Relaxed structures: HfTiN2

Shear strain was applied to HfTiN2 between [100] and [001]. The strain is the decrease of the right angle between them, in hundredths of a radian. Indices refer to the conventional cell of the ordered crystal (P4/mmm). On the cubic axes of the simpler crystal in which Ti and Hf aren't told apart, [001] is of the type <100> and [100] is of the type <110>. Only the atoms relaxed in the strained cells.

HfTiN2 (P4/mmm), +1.2% shear strain between [100] and [001], relaxed in PBE (GPAW):
{"group": "P2/m", "cell": {"a": 3.133, "b": 3.133, "c": 4.416, "beta": 90.69}, "sites": [["Hf", "1h", 0.5, 0.5, 0.5], ["N", "1c", 0, 0, 0.5], ["N", "1e", 0.5, 0.5, 0], ["Ti", "1a", 0, 0, 0]]}

HfTiN2 (P4/mmm), +2.4% shear strain between [100] and [001], relaxed in PBE (GPAW):
{"group": "P2/m", "cell": {"a": 3.133, "b": 3.133, "c": 4.416, "beta": 91.38}, "sites": [["Hf", "1h", 0.5, 0.5, 0.5], ["N", "1c", 0, 0, 0.5], ["N", "1e", 0.5, 0.5, 0], ["Ti", "1a", 0, 0, 0]]}

HfTiN2 (P4/mmm), +3.6% shear strain between [100] and [001], relaxed in PBE (GPAW):
{"group": "P2/m", "cell": {"a": 3.133, "b": 3.133, "c": 4.417, "beta": 92.06}, "sites": [["Hf", "1h", 0.5, 0.5, 0.5], ["N", "1c", 0, 0, 0.5], ["N", "1e", 0.5, 0.5, 0], ["Ti", "1a", 0, 0, 0]]}
